Relaxed structures: YNbO4

Hydrostatic pressure was applied to YNbO4. The atoms and the lattice relaxed at each pressure.

YNbO4 (P-4m2), at 2 GPa, relaxed in PBEsol:
{"group": "P-4m2", "cell": {"a": 3.546, "c": 5.319}, "sites": [["Nb", "1c", 0.5, 0.5, 0.5], ["O", "2g", 0, 0.5, 0.2323], ["O", "2g", 0, 0.5, 0.6789], ["Y", "1a", 0, 0, 0]]}
